Orthorhombic BaYO3 from first principles

BaYO3 was modelled from BaBiO3 (C2/m) by replacing Bi by Y.

How was it computed?
PBE: plane-wave DFT (VASP), gave the structure
SevenNet-l3i5: machine-learned potential, relaxed for itself

Computing times, on virtual CPUs of a shared server
Method | k-points | One run
PBE (VASP) | 7×7×7 | 3.6 min on 4 CPUs
r2SCAN (VASP) | 7×7×7 | 2.1 min on 12 CPUs
SevenNet-l3i5 | n/a | under 1 s on 1 CPU
One run is the wall time to compute the 10-atom cell from scratch, at fixed geometry with those k-points, plus any analysis of its bands, orbitals and charges, which differs between methods.

The density of states is a broadened average over interpolated bands, and can be 20% or more from the value at the Fermi level itself.

Where are the atoms?
The crystal is orthorhombic (Imma). Its primitive cell in extended XYZ format, in Å:
10
Lattice="5.4079 -3.0935 0.0138 5.4079 3.0935 0.0138 -3.6378 0 5.096" pbc="T T T"
O 4.857 -1.547 1.544
O 2.321 -1.547 3.58
O 2.321 1.547 3.58
O 4.857 1.547 1.544
O 5.068 0 4.284
O 2.11 0 0.839
Ba 7.162 0 1.351
Ba 0.016 0 3.772
Y 0 0 0
Y 3.589 0 2.562

What does the calculation predict?
Formation energy (eV/atom): PBE gives −2.750, SevenNet-l3i5 gives −2.718
Volume per atom (Å³): PBE gives 17.08, SevenNet-l3i5 gives 17.38
Bulk modulus (GPa): SevenNet-l3i5 gives 94
Density of states at E_F (states/eV per atom): PBE gives 1.39
Shear modulus (GPa): SevenNet-l3i5 gives 34
Debye temperature from elasticity (K): SevenNet-l3i5 gives 330
Highest phonon at Γ (cm⁻¹): SevenNet-l3i5 gives 618

It has no band gap in PBE, and the states at the Fermi level are mainly O p.

What is known of its stability?
At 0 K, local-orbital AM05 in the program SIESTA finds no imaginary vibration at the zone centre, though SevenNet-l3i5 finds a vibration that is very soft or unstable.